Relaxed structures: In5NP4

In In5NP4, every In atom was replaced by Al or Ga. Each began in the structure of In5NP4, and the atoms and the lattice relaxed within its symmetry.

In5NP4 (R3m), relaxed in r2SCAN+SOC (our DFT code):
{"group": "R3m", "cell": {"a": 4.054, "c": 49.756}, "sites": [["In", "3a", 0, 0, 0.2064], ["In", "3a", 0, 0, 0.4002], ["In", "3a", 0, 0, 0.594], ["In", "3a", 0, 0, 0.8033], ["In", "3a", 0, 0, 0.9971], ["N", "3a", 0, 0, 0.25], ["P", "3a", 0, 0, 0.0482], ["P", "3a", 0, 0, 0.4513], ["P", "3a", 0, 0, 0.6453], ["P", "3a", 0, 0, 0.8543]]}

In5NP4 (R3m), relaxed in HSE06 (our DFT code):
{"group": "R3m", "cell": {"a": 4.049, "c": 49.741}, "sites": [["In", "3a", 0, 0, 0.0029], ["In", "3a", 0, 0, 0.1967], ["In", "3a", 0, 0, 0.4059], ["In", "3a", 0, 0, 0.5998], ["In", "3a", 0, 0, 0.7936], ["N", "3a", 0, 0, 0.7501], ["P", "3a", 0, 0, 0.1457], ["P", "3a", 0, 0, 0.3547], ["P", "3a", 0, 0, 0.5487], ["P", "3a", 0, 0, 0.9518]]}

In5NP4 (R3m), relaxed in rev-vdW-DF2 (CP2K):
{"group": "R3m", "cell": {"a": 4.095, "c": 50.273}, "sites": [["In", "3a", 0, 0, 0.2063], ["In", "3a", 0, 0, 0.4002], ["In", "3a", 0, 0, 0.594], ["In", "3a", 0, 0, 0.8033], ["In", "3a", 0, 0, 0.9971], ["N", "3a", 0, 0, 0.25], ["P", "3a", 0, 0, 0.0482], ["P", "3a", 0, 0, 0.4512], ["P", "3a", 0, 0, 0.6454], ["P", "3a", 0, 0, 0.8542]]}

Al5NP4 (R3m), relaxed in r2SCAN (our DFT code):
{"group": "R3m", "cell": {"a": 3.728, "c": 45.877}, "sites": [["Al", "3a", 0, 0, 0.0035], ["Al", "3a", 0, 0, 0.1962], ["Al", "3a", 0, 0, 0.4068], ["Al", "3a", 0, 0, 0.5999], ["Al", "3a", 0, 0, 0.792], ["N", "3a", 0, 0, 0.7509], ["P", "3a", 0, 0, 0.1448], ["P", "3a", 0, 0, 0.3556], ["P", "3a", 0, 0, 0.5484], ["P", "3a", 0, 0, 0.9521]]}

Al5NP4 (R3m), relaxed in PBEsol (our DFT code):
{"group": "R3m", "cell": {"a": 3.72, "c": 45.876}, "sites": [["Al", "3a", 0, 0, 0.0036], ["Al", "3a", 0, 0, 0.1961], ["Al", "3a", 0, 0, 0.407], ["Al", "3a", 0, 0, 0.5998], ["Al", "3a", 0, 0, 0.7918], ["N", "3a", 0, 0, 0.7506], ["P", "3a", 0, 0, 0.1447], ["P", "3a", 0, 0, 0.3558], ["P", "3a", 0, 0, 0.5484], ["P", "3a", 0, 0, 0.9521]]}

Al5NP4 (R3m), relaxed in HSE06 (our DFT code):
{"group": "R3m", "cell": {"a": 3.723, "c": 45.867}, "sites": [["Al", "3a", 0, 0, 0.0036], ["Al", "3a", 0, 0, 0.1961], ["Al", "3a", 0, 0, 0.4069], ["Al", "3a", 0, 0, 0.5998], ["Al", "3a", 0, 0, 0.7919], ["N", "3a", 0, 0, 0.7508], ["P", "3a", 0, 0, 0.1447], ["P", "3a", 0, 0, 0.3557], ["P", "3a", 0, 0, 0.5484], ["P", "3a", 0, 0, 0.9521]]}

Ga5NP4 (R3m), relaxed in r2SCAN (our DFT code):
{"group": "R3m", "cell": {"a": 3.739, "c": 45.697}, "sites": [["Ga", "3a", 0, 0, 0.2066], ["Ga", "3a", 0, 0, 0.4001], ["Ga", "3a", 0, 0, 0.594], ["Ga", "3a", 0, 0, 0.8032], ["Ga", "3a", 0, 0, 0.997], ["N", "3a", 0, 0, 0.2493], ["P", "3a", 0, 0, 0.0484], ["P", "3a", 0, 0, 0.4514], ["P", "3a", 0, 0, 0.6455], ["P", "3a", 0, 0, 0.8545]]}

Ga5NP4 (R3m), relaxed in PBEsol (our DFT code):
{"group": "R3m", "cell": {"a": 3.73, "c": 45.645}, "sites": [["Ga", "3a", 0, 0, 0.003], ["Ga", "3a", 0, 0, 0.1968], ["Ga", "3a", 0, 0, 0.4061], ["Ga", "3a", 0, 0, 0.5999], ["Ga", "3a", 0, 0, 0.7933], ["N", "3a", 0, 0, 0.7505], ["P", "3a", 0, 0, 0.1455], ["P", "3a", 0, 0, 0.3546], ["P", "3a", 0, 0, 0.5486], ["P", "3a", 0, 0, 0.9517]]}

Ga5NP4 (R3m), relaxed in r2SCAN+SOC (our DFT code):
{"group": "R3m", "cell": {"a": 3.738, "c": 45.694}, "sites": [["Ga", "3a", 0, 0, 0.003], ["Ga", "3a", 0, 0, 0.1968], ["Ga", "3a", 0, 0, 0.406], ["Ga", "3a", 0, 0, 0.5999], ["Ga", "3a", 0, 0, 0.7934], ["N", "3a", 0, 0, 0.7507], ["P", "3a", 0, 0, 0.1455], ["P", "3a", 0, 0, 0.3545], ["P", "3a", 0, 0, 0.5486], ["P", "3a", 0, 0, 0.9516]]}

Ga5NP4 (R3m), relaxed in HSE06 (our DFT code):
{"group": "R3m", "cell": {"a": 3.744, "c": 45.781}, "sites": [["Ga", "3a", 0, 0, 0.2066], ["Ga", "3a", 0, 0, 0.4001], ["Ga", "3a", 0, 0, 0.594], ["Ga", "3a", 0, 0, 0.8032], ["Ga", "3a", 0, 0, 0.997], ["N", "3a", 0, 0, 0.2493], ["P", "3a", 0, 0, 0.0483], ["P", "3a", 0, 0, 0.4515], ["P", "3a", 0, 0, 0.6454], ["P", "3a", 0, 0, 0.8546]]}

Ga5NP4 (R3m), relaxed in HISS (our DFT code):
{"group": "R3m", "cell": {"a": 3.717, "c": 45.501}, "sites": [["Ga", "3a", 0, 0, 0.003], ["Ga", "3a", 0, 0, 0.1968], ["Ga", "3a", 0, 0, 0.4058], ["Ga", "3a", 0, 0, 0.5999], ["Ga", "3a", 0, 0, 0.7934], ["N", "3a", 0, 0, 0.7507], ["P", "3a", 0, 0, 0.1454], ["P", "3a", 0, 0, 0.3546], ["P", "3a", 0, 0, 0.5485], ["P", "3a", 0, 0, 0.9517]]}

Ga5NP4 (R3m), relaxed in rev-vdW-DF2 (CP2K):
{"group": "R3m", "cell": {"a": 3.779, "c": 46.129}, "sites": [["Ga", "3a", 0, 0, 0.2064], ["Ga", "3a", 0, 0, 0.4002], ["Ga", "3a", 0, 0, 0.5939], ["Ga", "3a", 0, 0, 0.8033], ["Ga", "3a", 0, 0, 0.9969], ["N", "3a", 0, 0, 0.2493], ["P", "3a", 0, 0, 0.0484], ["P", "3a", 0, 0, 0.4516], ["P", "3a", 0, 0, 0.6455], ["P", "3a", 0, 0, 0.8545]]}
